Relaxed structures: BaPbAl4O8

In BaPbAl4O8, every Al atom was replaced by Sc, Ga or In. Each began in the structure of BaPbAl4O8, and the atoms and the lattice relaxed within its symmetry.

BaPbSc4O8 (Pm), relaxed in PBEsol (VASP):
{"group": "Pm", "cell": {"a": 5.662, "b": 8.968, "c": 5.672, "beta": 119.33}, "sites": [["Ba", "1a", 0.014, 0, 0.9819], ["O", "1a", 0.4685, 0, 0.8492], ["O", "1b", 0.6694, 0.5, 0.4903], ["O", "2c", 0.3443, 0.1992, 0.3333], ["O", "2c", 0.6373, 0.323, 0.9774], ["O", "2c", 0.9825, 0.209, 0.6301], ["Pb", "1b", 0.9104, 0.5, 0.9457], ["Sc", "2c", 0.3505, 0.197, 0.6826], ["Sc", "2c", 0.6543, 0.2981, 0.3388]]}

BaPbGa4O8 (Pm), relaxed in PBEsol (VASP):
{"group": "Pm", "cell": {"a": 5.282, "b": 8.729, "c": 5.342, "beta": 118.5}, "sites": [["Ba", "1b", 0.998, 0.5, 0.0032], ["Ga", "2c", 0.3394, 0.1983, 0.659], ["Ga", "2c", 0.6803, 0.3047, 0.3441], ["O", "1a", 0.4787, 0, 0.6953], ["O", "1b", 0.8354, 0.5, 0.4503], ["O", "2c", 0.334, 0.2825, 0.3426], ["O", "2c", 0.6294, 0.2858, 0.981], ["O", "2c", 0.9748, 0.1881, 0.6282], ["Pb", "1a", 0.9633, 0, 0.9414]]}

BaPbIn4O8 (Pm), relaxed in PBEsol (VASP):
{"group": "Pm", "cell": {"a": 5.643, "b": 9.023, "c": 5.789, "beta": 117.92}, "sites": [["Ba", "1a", 0.0132, 0, 0.9862], ["In", "2c", 0.3535, 0.1981, 0.6805], ["In", "2c", 0.6556, 0.2959, 0.3289], ["O", "1a", 0.494, 0, 0.8801], ["O", "1b", 0.661, 0.5, 0.4979], ["O", "2c", 0.3195, 0.2005, 0.3139], ["O", "2c", 0.6477, 0.3263, 0.9735], ["O", "2c", 0.9787, 0.2125, 0.6524], ["Pb", "1b", 0.9218, 0.5, 0.9287]]}

BaPbGa4O8 (Pm), held on the lattice of BaPbAl4O8, relaxed in r2SCAN (VASP):
{"group": "Pm", "cell": {"a": 5.132, "b": 8.604, "c": 5.284, "beta": 119.01}, "sites": [["Ba", "1a", 0.0036, 0, 0.9811], ["Ga", "2c", 0.3181, 0.3049, 0.6529], ["Ga", "2c", 0.6648, 0.1984, 0.3462], ["O", "1a", 0.5838, 0, 0.4218], ["O", "1b", 0.163, 0.5, 0.6316], ["O", "2c", 0.022, 0.2004, 0.3522], ["O", "2c", 0.3463, 0.2437, 0.9968], ["O", "2c", 0.673, 0.3094, 0.6502], ["Pb", "1b", 0.0099, 0.5, 0.969]]}

BaPbGa4O8 (Pm), held on the lattice of BaPbAl4O8, relaxed in PBEsol (VASP):
{"group": "Pm", "cell": {"a": 5.134, "b": 8.596, "c": 5.268, "beta": 119.06}, "sites": [["Ba", "1b", 0.9755, 0.5, 0.9828], ["Ga", "2c", 0.3343, 0.1953, 0.6528], ["Ga", "2c", 0.6809, 0.3016, 0.3462], ["O", "1a", 0.4653, 0, 0.6248], ["O", "1b", 0.8399, 0.5, 0.4226], ["O", "2c", 0.3291, 0.3007, 0.3507], ["O", "2c", 0.6546, 0.2548, 0.9974], ["O", "2c", 0.9786, 0.1921, 0.6532], ["Pb", "1a", 0.9558, 0, 0.9693]]}
